Relaxed structures: Li2AgSn

One point defect at a time was put into Li2AgSn: Li vacancy (next to 4 Ag and 4 Li); Ag vacancy. The perfect cell has 32 atoms. Its lattice was held, and the atoms relaxed.

Li2AgSn (F-43m), relaxed in revPBE (SIESTA):
{"group": "F-43m", "cell": {"a": 6.679}, "sites": [["Ag", "4c", 0.25, 0.25, 0.25], ["Li", "4b", 0, 0, 0.5], ["Li", "4d", 0.25, 0.25, 0.75], ["Sn", "4a", 0, 0, 0]]}

A neutral Li vacancy (next to 4 Ag and 4 Li) in Li2AgSn (F-43m), 32-atom cell, relaxed in PBE (VASP):
{"group": "F-43m", "cell": {"a": 13.181}, "sites": [["Ag", "16e", 0.1242, 0.1242, 0.1242], ["Ag", "16e", 0.1245, 0.1245, 0.6245], ["Li", "4b", 0, 0, 0.5], ["Li", "16e", 0.114, 0.114, 0.886], ["Li", "16e", 0.1254, 0.1254, 0.3746], ["Li", "24g", 0.003, 0.25, 0.75], ["Sn", "4c", 0.25, 0.25, 0.25], ["Sn", "4d", 0.25, 0.25, 0.75], ["Sn", "24f", 0, 0, 0.2525]]}

A neutral Li vacancy (next to 4 Ag and 4 Li) in Li2AgSn (F-43m), 32-atom cell, relaxed in revPBE (SIESTA):
{"group": "F-43m", "cell": {"a": 13.359}, "sites": [["Ag", "16e", 0.1255, 0.1255, 0.3745], ["Ag", "16e", 0.1257, 0.1257, 0.8743], ["Li", "4c", 0.25, 0.25, 0.25], ["Li", "16e", 0.1245, 0.1245, 0.1245], ["Li", "16e", 0.1366, 0.1366, 0.6366], ["Li", "24f", 0, 0, 0.2528], ["Sn", "4a", 0, 0, 0], ["Sn", "4b", 0, 0, 0.5], ["Sn", "24g", 0.0031, 0.25, 0.25]]}

A neutral Ag vacancy in Li2AgSn (F-43m), 32-atom cell, relaxed in PBE (VASP):
{"group": "F-43m", "cell": {"a": 13.181}, "sites": [["Ag", "4b", 0, 0, 0.5], ["Ag", "24g", 0.001, 0.25, 0.25], ["Li", "4c", 0.25, 0.25, 0.25], ["Li", "4d", 0.25, 0.25, 0.75], ["Li", "16e", 0.1204, 0.1204, 0.8796], ["Li", "16e", 0.1263, 0.1263, 0.3737], ["Li", "24f", 0, 0, 0.255], ["Sn", "16e", 0.1215, 0.1215, 0.1215], ["Sn", "16e", 0.1256, 0.1256, 0.6256]]}

A neutral Ag vacancy in Li2AgSn (F-43m), 32-atom cell, relaxed in revPBE (SIESTA):
{"group": "F-43m", "cell": {"a": 13.359}, "sites": [["Ag", "4b", 0, 0, 0.5], ["Ag", "24g", 0.0015, 0.25, 0.25], ["Li", "4c", 0.25, 0.25, 0.25], ["Li", "4d", 0.25, 0.25, 0.75], ["Li", "16e", 0.1213, 0.1213, 0.8787], ["Li", "16e", 0.1265, 0.1265, 0.3735], ["Li", "24f", 0, 0, 0.2562], ["Sn", "16e", 0.121, 0.121, 0.121], ["Sn", "16e", 0.1257, 0.1257, 0.6257]]}
